Relaxed structures: NbS

In NbS, one Nb atom in 18 was replaced by Li, Ni or Ga. All runs used one cell of 36 atoms, in which the atoms and the lattice relaxed.

NbS (P3m1), relaxed in r2SCAN+rVV10:
{"group": "P3m1", "cell": {"a": 3.29, "c": 3.31}, "sites": [["Nb", "1a", 0, 0, 0.0003], ["S", "1b", "1/3", "2/3", 0.4997]]}

NbS (P3m1), relaxed in HSE12s:
{"group": "P3m1", "cell": {"a": 3.264, "c": 3.288}, "sites": [["Nb", "1a", 0, 0, 0.0003], ["S", "1b", "1/3", "2/3", 0.4997]]}

Li substituting for Nb in NbS (P3m1), 1 in 18, relaxed in r2SCAN:
{"group": "R3m", "cell": {"a": 9.91, "c": 19.855}, "sites": [["Li", "3a", 0, 0, 0.0006], ["Nb", "3a", 0, 0, 0.167], ["Nb", "3a", 0, 0, 0.3325], ["Nb", "3a", 0, 0, 0.4989], ["Nb", "3a", 0, 0, 0.6667], ["Nb", "3a", 0, 0, 0.8344], ["Nb", "18c", 0.0002, 0.3341, 0.1667], ["Nb", "18c", 0.0059, 0.3342, 0.3333], ["S", "9b", 0.2205, 0.1103, 0.5819], ["S", "9b", 0.2207, 0.1103, 0.0836], ["S", "9b", 0.2213, 0.4426, 0.9168], ["S", "9b", 0.2213, 0.1106, 0.9174], ["S", "9b", 0.2214, 0.1107, 0.7511], ["S", "9b", 0.2217, 0.4433, 0.0824]]}

Li substituting for Nb in NbS (P3m1), 1 in 18, relaxed in PBEsol:
{"group": "R3m", "cell": {"a": 9.8, "c": 19.695}, "sites": [["Li", "3a", 0, 0, 0.0005], ["Nb", "3a", 0, 0, 0.1672], ["Nb", "3a", 0, 0, 0.3326], ["Nb", "3a", 0, 0, 0.4989], ["Nb", "3a", 0, 0, 0.6668], ["Nb", "3a", 0, 0, 0.8341], ["Nb", "18c", 0, 0.3338, 0.1667], ["Nb", "18c", 0.0055, 0.3345, 0.3333], ["S", "9b", 0.22, 0.11, 0.0834], ["S", "9b", 0.2205, 0.1102, 0.5819], ["S", "9b", 0.2206, 0.1103, 0.9175], ["S", "9b", 0.2213, 0.4425, 0.9169], ["S", "9b", 0.2215, 0.1108, 0.751], ["S", "9b", 0.2216, 0.4431, 0.0825]]}

Li substituting for Nb in NbS (P3m1), 1 in 18, relaxed in r2SCAN+rVV10:
{"group": "R3m", "cell": {"a": 9.879, "c": 19.828}, "sites": [["Li", "3a", 0, 0, 0.0006], ["Nb", "3a", 0, 0, 0.167], ["Nb", "3a", 0, 0, 0.3326], ["Nb", "3a", 0, 0, 0.4989], ["Nb", "3a", 0, 0, 0.6667], ["Nb", "3a", 0, 0, 0.8343], ["Nb", "18c", 0.0002, 0.334, 0.1667], ["Nb", "18c", 0.0057, 0.3342, 0.3333], ["S", "9b", 0.2204, 0.1102, 0.0835], ["S", "9b", 0.2204, 0.1102, 0.5819], ["S", "9b", 0.2209, 0.1105, 0.9175], ["S", "9b", 0.2213, 0.4426, 0.9168], ["S", "9b", 0.2214, 0.1107, 0.7511], ["S", "9b", 0.2216, 0.4432, 0.0824]]}

Ni substituting for Nb in NbS (P3m1), 1 in 18, relaxed in r2SCAN:
36
Lattice="4.9578 -2.8499 6.6056 -0.0108 -5.7185 -6.6056 4.9699 2.8694 -6.6062" pbc="T T T"
Nb 4.918 -2.864 -9.897
S 3.269 -3.816 -8.253
S 6.598 -3.819 -8.247
S 4.93 -0.931 -8.247
Ni 0.694 -5.303 -6.618
Nb 4.941 -2.851 -6.616
Nb 8.215 -2.807 -6.6
Nb 6.616 -0.037 -6.6
S 3.275 -3.812 -4.955
S 6.594 -3.813 -4.958
S 4.934 -0.937 -4.958
Nb 3.268 -5.722 -3.299
Nb 6.565 -5.723 -3.289
Nb 1.618 -2.864 -3.299
Nb 4.926 -2.859 -3.311
Nb 8.232 -2.839 -3.291
Nb 3.265 -0.008 -3.289
Nb 6.596 -0.006 -3.291
S 3.283 -3.808 -1.672
S 6.572 -3.797 -1.664
S 4.936 -0.964 -1.664
S 4.921 -6.694 -1.625
S 1.602 -0.946 -1.625
S 8.26 -0.934 -1.617
Nb 6.587 -5.658 0.008
Nb 4.928 -2.858 0.017
Nb 8.21 -2.887 0.012
Nb 3.332 -0.021 0.008
Nb 6.544 -0.001 0.012
S 4.922 -6.702 1.655
S 3.277 -3.811 1.681
S 6.575 -3.804 1.678
S 4.932 -0.959 1.678
S 1.596 -0.941 1.655
S 8.26 -0.934 1.665
Nb 4.911 -2.868 3.337

Ni substituting for Nb in NbS (P3m1), 1 in 18, relaxed in PBEsol:
36
Lattice="4.8998 -2.8179 6.5526 -0.0095 -5.6523 -6.5526 4.9129 2.8365 -6.5544" pbc="T T T"
Nb 4.863 -2.83 -9.811
S 3.23 -3.773 -8.184
S 6.524 -3.775 -8.179
S 4.875 -0.919 -8.179
Ni 0.637 -5.27 -6.575
Nb 4.883 -2.819 -6.561
Nb 8.127 -2.778 -6.548
Nb 6.54 -0.03 -6.548
S 3.237 -3.769 -4.916
S 6.52 -3.768 -4.917
S 4.879 -0.926 -4.917
Nb 3.229 -5.657 -3.273
Nb 6.493 -5.658 -3.264
Nb 1.598 -2.832 -3.273
Nb 4.87 -2.826 -3.285
Nb 8.14 -2.806 -3.263
Nb 3.23 -0.005 -3.264
Nb 6.522 -0.004 -3.263
S 3.245 -3.764 -1.658
S 6.498 -3.754 -1.651
S 4.881 -0.952 -1.651
S 4.865 -6.618 -1.614
S 1.583 -0.934 -1.614
S 8.179 -0.916 -1.594
Nb 6.512 -5.599 0.008
Nb 4.869 -2.826 0.016
Nb 8.117 -2.846 0.013
Nb 3.29 -0.017 0.008
Nb 6.476 -0.004 0.013
S 4.865 -6.632 1.639
S 1.571 -0.928 1.639
S 8.178 -0.916 1.64
S 3.238 -3.768 1.666
S 6.501 -3.761 1.663
S 4.876 -0.946 1.663
Nb 4.857 -2.834 3.302

Ni substituting for Nb in NbS (P3m1), 1 in 18, relaxed in r2SCAN+rVV10:
36
Lattice="4.9415 -2.8414 6.597 -0.0101 -5.7002 -6.597 4.953 2.8596 -6.5977" pbc="T T T"
Nb 4.902 -2.855 -9.883
S 3.257 -3.805 -8.242
S 6.576 -3.808 -8.236
S 4.914 -0.929 -8.236
Ni 0.677 -5.294 -6.608
Nb 4.924 -2.842 -6.607
Nb 8.189 -2.8 -6.592
Nb 6.593 -0.036 -6.592
S 6.573 -3.801 -4.951
S 4.918 -0.935 -4.951
S 3.264 -3.801 -4.949
Nb 3.257 -5.704 -3.295
Nb 6.545 -5.705 -3.285
Nb 1.613 -2.855 -3.295
Nb 4.91 -2.85 -3.307
Nb 8.206 -2.83 -3.285
Nb 3.255 -0.007 -3.285
Nb 6.575 -0.006 -3.285
S 3.272 -3.796 -1.67
S 6.551 -3.786 -1.662
S 4.92 -0.962 -1.662
S 4.905 -6.675 -1.622
S 1.595 -0.943 -1.622
S 8.238 -0.929 -1.611
Nb 6.565 -5.643 0.008
Nb 8.185 -2.876 0.012
Nb 4.911 -2.85 0.017
Nb 3.32 -0.021 0.008
Nb 6.525 -0.002 0.012
S 4.905 -6.683 1.652
S 3.266 -3.8 1.678
S 6.554 -3.793 1.676
S 4.916 -0.955 1.676
S 1.589 -0.938 1.652
S 8.237 -0.929 1.658
Nb 4.896 -2.858 3.331

Ni substituting for Nb in NbS (P3m1), 1 in 18, relaxed in HSE06:
36
Lattice="4.9143 -2.8281 6.5605 -0.008 -5.6699 -6.5605 4.9241 2.843 -6.5614" pbc="T T T"
Nb 4.876 -2.841 -9.824
S 3.235 -3.789 -8.195
S 6.541 -3.79 -8.192
S 4.887 -0.924 -8.192
Ni 0.67 -5.269 -6.582
Nb 4.897 -2.829 -6.573
Nb 8.142 -2.784 -6.557
Nb 6.558 -0.041 -6.557
S 3.244 -3.783 -4.924
S 6.537 -3.783 -4.925
S 4.891 -0.932 -4.925
Nb 3.243 -5.674 -3.276
Nb 6.509 -5.675 -3.267
Nb 1.606 -2.839 -3.276
Nb 4.883 -2.837 -3.291
Nb 8.158 -2.817 -3.266
Nb 3.238 -0.01 -3.267
Nb 6.537 -0.011 -3.266
S 3.256 -3.776 -1.662
S 6.513 -3.767 -1.654
S 4.893 -0.961 -1.654
S 4.879 -6.638 -1.617
S 1.589 -0.94 -1.617
S 8.194 -0.926 -1.602
Nb 6.531 -5.608 0.009
Nb 8.138 -2.867 0.012
Nb 4.885 -2.836 0.017
Nb 3.307 -0.025 0.009
Nb 6.485 -0.003 0.012
S 4.879 -6.649 1.65
S 1.58 -0.935 1.65
S 3.249 -3.78 1.671
S 6.518 -3.774 1.668
S 4.889 -0.953 1.668
S 8.194 -0.926 1.651
Nb 4.871 -2.844 3.314

Ni substituting for Nb in NbS (P3m1), 1 in 18, relaxed in HSE12s:
36
Lattice="4.9078 -2.8255 6.5502 -0.0069 -5.663 -6.5502 4.9165 2.8385 -6.551" pbc="T T T"
Nb 4.87 -2.838 -9.813
S 3.231 -3.784 -8.18
S 6.532 -3.787 -8.178
S 4.88 -0.924 -8.178
Ni 0.669 -5.264 -6.571
Nb 4.89 -2.827 -6.562
Nb 8.131 -2.78 -6.543
Nb 6.551 -0.043 -6.543
S 3.238 -3.781 -4.918
S 6.528 -3.78 -4.917
S 4.883 -0.931 -4.917
Nb 3.24 -5.668 -3.272
Nb 6.5 -5.67 -3.261
Nb 1.604 -2.834 -3.272
Nb 4.875 -2.835 -3.288
Nb 8.149 -2.815 -3.263
Nb 3.233 -0.011 -3.261
Nb 6.529 -0.01 -3.263
S 3.251 -3.773 -1.66
S 6.504 -3.762 -1.654
S 4.887 -0.961 -1.654
S 4.873 -6.631 -1.611
S 1.587 -0.94 -1.611
S 8.179 -0.928 -1.6
Nb 6.524 -5.597 0.008
Nb 8.124 -2.867 0.012
Nb 4.879 -2.833 0.015
Nb 3.308 -0.026 0.008
Nb 6.472 -0.005 0.012
S 4.873 -6.641 1.645
S 1.579 -0.934 1.645
S 8.18 -0.927 1.649
S 3.248 -3.775 1.67
S 6.507 -3.769 1.666
S 4.883 -0.955 1.666
Nb 4.865 -2.841 3.314

Ga substituting for Nb in NbS (P3m1), 1 in 18, relaxed in r2SCAN:
{"group": "R3m", "cell": {"a": 9.92, "c": 20.022}, "sites": [["Ga", "3a", 0, 0, 0.0008], ["Nb", "3a", 0, 0, 0.1688], ["Nb", "3a", 0, 0, 0.3328], ["Nb", "3a", 0, 0, 0.499], ["Nb", "3a", 0, 0, 0.6669], ["Nb", "3a", 0, 0, 0.8326], ["Nb", "18c", 0, 0.3408, 0], ["Nb", "18c", 0.0007, 0.332, 0.4999], ["S", "9b", 0.2205, 0.1102, 0.5818], ["S", "9b", 0.2211, 0.4422, 0.5819], ["S", "9b", 0.2212, 0.4424, 0.7527], ["S", "9b", 0.2215, 0.4429, 0.917], ["S", "9b", 0.2221, 0.1111, 0.7508], ["S", "9b", 0.2222, 0.4443, 0.0823]]}

Ga substituting for Nb in NbS (P3m1), 1 in 18, relaxed in PBEsol:
{"group": "R3m", "cell": {"a": 9.809, "c": 19.854}, "sites": [["Ga", "3a", 0, 0, 0.0007], ["Nb", "3a", 0, 0, 0.1687], ["Nb", "3a", 0, 0, 0.3329], ["Nb", "3a", 0, 0, 0.4991], ["Nb", "3a", 0, 0, 0.6669], ["Nb", "3a", 0, 0, 0.8326], ["Nb", "18c", 0.0005, 0.3322, 0.5], ["Nb", "18c", 0.0068, 0.3337, 0.3333], ["S", "9b", 0.2205, 0.1103, 0.5819], ["S", "9b", 0.2213, 0.4425, 0.5822], ["S", "9b", 0.2214, 0.4428, 0.7523], ["S", "9b", 0.2215, 0.4429, 0.917], ["S", "9b", 0.2221, 0.4442, 0.0823], ["S", "9b", 0.2222, 0.1111, 0.7509]]}

Ga substituting for Nb in NbS (P3m1), 1 in 18, relaxed in r2SCAN+rVV10:
{"group": "R3m", "cell": {"a": 9.888, "c": 19.992}, "sites": [["Ga", "3a", 0, 0, 0.0008], ["Nb", "3a", 0, 0, 0.1687], ["Nb", "3a", 0, 0, 0.3328], ["Nb", "3a", 0, 0, 0.499], ["Nb", "3a", 0, 0, 0.6668], ["Nb", "3a", 0, 0, 0.8326], ["Nb", "18c", 0.0006, 0.3322, 0.4999], ["Nb", "18c", 0.0072, 0.3333, 0.3333], ["S", "9b", 0.2205, 0.1103, 0.5818], ["S", "9b", 0.2213, 0.4425, 0.5821], ["S", "9b", 0.2214, 0.4427, 0.7524], ["S", "9b", 0.2215, 0.443, 0.917], ["S", "9b", 0.2221, 0.1111, 0.7508], ["S", "9b", 0.2221, 0.4442, 0.0823]]}

Ga substituting for Nb in NbS (P3m1), 1 in 18, relaxed in HSE06:
{"group": "R3m", "cell": {"a": 9.836, "c": 19.888}, "sites": [["Ga", "3a", 0, 0, 0.0009], ["Nb", "3a", 0, 0, 0.1688], ["Nb", "3a", 0, 0, 0.3329], ["Nb", "3a", 0, 0, 0.4991], ["Nb", "3a", 0, 0, 0.6667], ["Nb", "3a", 0, 0, 0.8327], ["Nb", "18c", 0.0008, 0.3321, 0.4999], ["Nb", "18c", 0.0074, 0.3335, 0.3333], ["S", "9b", 0.2206, 0.1103, 0.5817], ["S", "9b", 0.2211, 0.4422, 0.5819], ["S", "9b", 0.2213, 0.4426, 0.7528], ["S", "9b", 0.2214, 0.4429, 0.917], ["S", "9b", 0.2221, 0.111, 0.7508], ["S", "9b", 0.2222, 0.4444, 0.0823]]}

Ga substituting for Nb in NbS (P3m1), 1 in 18, relaxed in HSE12s:
{"group": "R3m", "cell": {"a": 9.819, "c": 19.857}, "sites": [["Ga", "3a", 0, 0, 0.0008], ["Nb", "3a", 0, 0, 0.1688], ["Nb", "3a", 0, 0, 0.3329], ["Nb", "3a", 0, 0, 0.4992], ["Nb", "3a", 0, 0, 0.6667], ["Nb", "3a", 0, 0, 0.8326], ["Nb", "18c", 0.0008, 0.3321, 0.4999], ["Nb", "18c", 0.0077, 0.3335, 0.3333], ["S", "9b", 0.2207, 0.1103, 0.5817], ["S", "9b", 0.2212, 0.4425, 0.5822], ["S", "9b", 0.2214, 0.4428, 0.7525], ["S", "9b", 0.2215, 0.4429, 0.917], ["S", "9b", 0.222, 0.111, 0.7509], ["S", "9b", 0.2222, 0.4444, 0.0823]]}
